Relaxed structures: RbKAuAs

In RbKAuAs, one Au atom in 8 was replaced by Zn or Cd. All runs used one cell of 32 atoms, in which the atoms and the lattice relaxed.

Zn substituting for Au in RbKAuAs (Ama2), 1 in 8, spin-polarized, relaxed in r2SCAN:
32
Lattice="-6.2189 7.7864 0 6.2744 7.8341 0 0 0 -10.2299" pbc="T T T"
K -1.526 5.13 -8.659
K 1.582 10.491 -8.659
K 1.603 2.829 -8.642
K -1.547 12.791 -8.642
As -1.369 1.958 -6.856
As 1.681 5.94 -6.857
Au 0.028 7.81 -6.936
Au 3.395 7.76 -6.903
Au -3.34 7.86 -6.903
As -1.626 9.681 -6.857
As 1.425 13.662 -6.856
Zn 0 0 -6.844
Rb -1.553 5.124 -5.156
Rb 1.609 10.496 -5.156
Rb 1.596 2.866 -5.072
Rb -1.541 12.755 -5.072
K -4.67 6.589 -3.488
K 1.606 6.647 -3.504
K -1.551 8.974 -3.504
K 4.725 9.031 -3.488
Au -3.109 3.893 -1.816
Au 0.011 3.917 -1.792
Au 3.137 3.917 -1.769
As -1.559 5.868 -1.761
As 1.614 9.752 -1.761
Au 0.044 11.704 -1.792
As 4.705 5.88 -1.719
As -4.65 9.741 -1.719
Rb -4.664 6.609 -0.03
Rb 1.598 6.664 -0.023
Rb -1.542 8.957 -0.023
Rb 4.72 9.012 -0.03

Zn substituting for Au in RbKAuAs (Ama2), 1 in 8, spin-polarized, relaxed in PBEsol:
32
Lattice="-6.1199 7.7415 0 6.164 7.7805 0 0 0 -10.1584" pbc="T T T"
K 1.57 2.805 -8.595
K -1.507 5.092 -8.602
K 1.551 10.43 -8.602
K -1.526 12.717 -8.595
Au 3.297 7.714 -6.856
Au -3.253 7.808 -6.856
Au 0.022 7.761 -6.879
Zn 0 0 -6.808
As -1.37 1.952 -6.807
As 1.632 5.867 -6.808
As -1.588 9.655 -6.808
As 1.414 13.57 -6.807
Rb -1.525 5.08 -5.104
Rb 1.569 10.442 -5.104
Rb 1.565 2.831 -5.034
Rb -1.521 12.691 -5.034
K -4.594 6.555 -3.471
K 1.572 6.608 -3.49
K -1.528 8.914 -3.49
K 4.638 8.967 -3.471
Au -3.06 3.871 -1.798
Au 0.01 3.891 -1.779
Au 3.082 3.89 -1.762
Au 0.034 11.631 -1.779
As -1.534 5.848 -1.743
As 4.623 5.858 -1.709
As -4.579 9.664 -1.709
As 1.578 9.674 -1.743
Rb -4.59 6.573 -0.026
Rb 1.566 6.624 -0.014
Rb -1.522 8.898 -0.014
Rb 4.634 8.949 -0.026

Cd substituting for Au in RbKAuAs (Ama2), 1 in 8, spin-polarized, relaxed in r2SCAN:
32
Lattice="-6.2673 7.8387 0 6.2792 7.849 0 0 0 -10.2293" pbc="T T T"
K 1.597 2.861 -8.657
K -1.585 12.827 -8.657
K -1.56 5.152 -8.643
K 1.572 10.536 -8.643
As -1.535 2.068 -6.873
As 1.646 5.954 -6.851
Au 0.006 7.844 -6.927
Au 3.31 7.815 -6.911
Au -3.298 7.872 -6.911
As -1.634 9.734 -6.851
As 1.547 13.619 -6.873
Cd 0 0 -6.847
Rb 1.595 2.878 -5.076
Rb -1.552 5.149 -5.139
Rb 1.564 10.539 -5.139
Rb -1.583 12.809 -5.076
K -4.681 6.61 -3.498
K 1.593 6.675 -3.5
K -1.582 9.013 -3.5
K 4.693 9.078 -3.498
Au -3.134 3.919 -1.809
Au 0.01 3.932 -1.791
Au 3.14 3.924 -1.766
Au 0.002 11.756 -1.791
As 1.568 1.963 -1.723
As -1.566 5.881 -1.748
As 1.578 9.807 -1.748
As -1.556 13.724 -1.723
Rb -4.686 6.636 -0.045
Rb 1.585 6.696 -0.015
Rb -1.573 8.992 -0.015
Rb 4.698 9.051 -0.045

Cd substituting for Au in RbKAuAs (Ama2), 1 in 8, spin-polarized, relaxed in PBEsol:
32
Lattice="-6.1672 7.7873 0 6.1737 7.7932 0 0 0 -10.1584" pbc="T T T"
K 1.57 2.831 -8.61
K -1.531 5.106 -8.589
K 1.537 10.474 -8.589
K -1.564 12.75 -8.61
Au -3.202 7.814 -6.862
Au 0.003 7.79 -6.872
Au 3.208 7.767 -6.862
Cd 0 0 -6.819
As -1.53 2.049 -6.82
As 1.598 5.876 -6.804
As -1.592 9.704 -6.804
As 1.537 13.531 -6.82
Rb -1.523 5.096 -5.088
Rb 1.529 10.484 -5.088
Rb 1.569 2.838 -5.037
Rb -1.562 12.743 -5.037
K -4.605 6.576 -3.478
K 1.56 6.631 -3.488
K -1.553 8.949 -3.488
K 4.611 9.004 -3.478
Au -3.084 3.894 -1.791
Au 0.008 3.904 -1.778
Au 3.087 3.897 -1.76
Au -0.001 11.677 -1.778
As -1.541 5.858 -1.73
As 4.633 5.861 -1.713
As -4.626 9.719 -1.713
As 1.547 9.723 -1.73
Rb -4.61 6.597 -0.038
Rb 1.555 6.651 -0.007
Rb -1.549 8.93 -0.007
Rb 4.616 8.983 -0.038
